Relaxed structures: Zr3C2N

In Zr3C2N, every Zr atom was replaced by Ti or Hf. Each began in the structure of Zr3C2N, and the atoms and the lattice relaxed within its symmetry.

Zr3C2N (P-3m1), relaxed in PBEsol (our DFT code):
{"group": "P-3m1", "cell": {"a": 3.278, "c": 8.025}, "sites": [["C", "2d", "1/3", "2/3", 0.8284], ["N", "1b", 0, 0, 0.5], ["Zr", "1a", 0, 0, 0], ["Zr", "2d", "1/3", "2/3", 0.3308]]}

Zr3C2N (P-3m1), relaxed in OFR2 (VASP):
{"group": "P-3m1", "cell": {"a": 3.293, "c": 8.063}, "sites": [["C", "2d", "1/3", "2/3", 0.828], ["N", "1b", 0, 0, 0.5], ["Zr", "1a", 0, 0, 0], ["Zr", "2d", "1/3", "2/3", 0.3305]]}

Zr3C2N (P-3m1), relaxed in HSE06 (our DFT code):
{"group": "P-3m1", "cell": {"a": 3.29, "c": 8.054}, "sites": [["C", "2d", "1/3", "2/3", 0.8277], ["N", "1b", 0, 0, 0.5], ["Zr", "1a", 0, 0, 0], ["Zr", "2d", "1/3", "2/3", 0.3298]]}

Zr3C2N (P-3m1), relaxed in HSEsol+SOC (our DFT code):
{"group": "P-3m1", "cell": {"a": 3.272, "c": 8.01}, "sites": [["C", "2d", "1/3", "2/3", 0.8278], ["N", "1b", 0, 0, 0.5], ["Zr", "1a", 0, 0, 0], ["Zr", "2d", "1/3", "2/3", 0.3302]]}

Ti3C2N (P-3m1), relaxed in PBEsol (our DFT code):
{"group": "P-3m1", "cell": {"a": 3.014, "c": 7.391}, "sites": [["C", "2d", "1/3", "2/3", 0.8301], ["N", "1b", 0, 0, 0.5], ["Ti", "1a", 0, 0, 0], ["Ti", "2d", "1/3", "2/3", 0.3311]]}

Ti3C2N (P-3m1), relaxed in OFR2 (VASP):
{"group": "P-3m1", "cell": {"a": 3.031, "c": 7.432}, "sites": [["C", "2d", "1/3", "2/3", 0.8297], ["N", "1b", 0, 0, 0.5], ["Ti", "1a", 0, 0, 0], ["Ti", "2d", "1/3", "2/3", 0.3308]]}

Ti3C2N (P-3m1), relaxed in HSE06 (our DFT code):
{"group": "P-3m1", "cell": {"a": 3.019, "c": 7.408}, "sites": [["C", "2d", "1/3", "2/3", 0.8294], ["N", "1b", 0, 0, 0.5], ["Ti", "1a", 0, 0, 0], ["Ti", "2d", "1/3", "2/3", 0.3296]]}

Ti3C2N (P-3m1), relaxed in HSEsol+SOC (our DFT code):
{"group": "P-3m1", "cell": {"a": 3.001, "c": 7.361}, "sites": [["C", "2d", "1/3", "2/3", 0.8295], ["N", "1b", 0, 0, 0.5], ["Ti", "1a", 0, 0, 0], ["Ti", "2d", "1/3", "2/3", 0.33]]}

Hf3C2N (P-3m1), relaxed in OFR2 (VASP):
{"group": "P-3m1", "cell": {"a": 3.243, "c": 7.936}, "sites": [["C", "2d", "1/3", "2/3", 0.8282], ["Hf", "1a", 0, 0, 0], ["Hf", "2d", "1/3", "2/3", 0.3295], ["N", "1b", 0, 0, 0.5]]}

Hf3C2N (P-3m1), relaxed in HSEsol+SOC (our DFT code):
{"group": "P-3m1", "cell": {"a": 3.235, "c": 7.917}, "sites": [["C", "2d", "1/3", "2/3", 0.8282], ["Hf", "1a", 0, 0, 0], ["Hf", "2d", "1/3", "2/3", 0.3291], ["N", "1b", 0, 0, 0.5]]}

Ti3C2N (P-3m1), held on the lattice of Zr3C2N, relaxed in PBEsol (our DFT code):
{"group": "P-3m1", "cell": {"a": 3.278, "c": 8.025}, "sites": [["C", "2d", "1/3", "2/3", 0.8288], ["N", "1b", 0, 0, 0.5], ["Ti", "1a", 0, 0, 0], ["Ti", "2d", "1/3", "2/3", 0.3267]]}

Ti3C2N (P-3m1), held on the lattice of Zr3C2N, relaxed in OFR2 (VASP):
{"group": "P-3m1", "cell": {"a": 3.293, "c": 8.063}, "sites": [["C", "2d", "1/3", "2/3", 0.8284], ["N", "1b", 0, 0, 0.5], ["Ti", "1a", 0, 0, 0], ["Ti", "2d", "1/3", "2/3", 0.3266]]}

Ti3C2N (P-3m1), held on the lattice of Zr3C2N, relaxed in HSE06 (our DFT code):
{"group": "P-3m1", "cell": {"a": 3.29, "c": 8.055}, "sites": [["C", "2d", "1/3", "2/3", 0.8278], ["N", "1b", 0, 0, 0.5], ["Ti", "1a", 0, 0, 0], ["Ti", "2d", "1/3", "2/3", 0.3251]]}

Ti3C2N (P-3m1), held on the lattice of Zr3C2N, relaxed in HSEsol+SOC (our DFT code):
{"group": "P-3m1", "cell": {"a": 3.272, "c": 8.01}, "sites": [["C", "2d", "1/3", "2/3", 0.828], ["N", "1b", 0, 0, 0.5], ["Ti", "1a", 0, 0, 0], ["Ti", "2d", "1/3", "2/3", 0.3256]]}
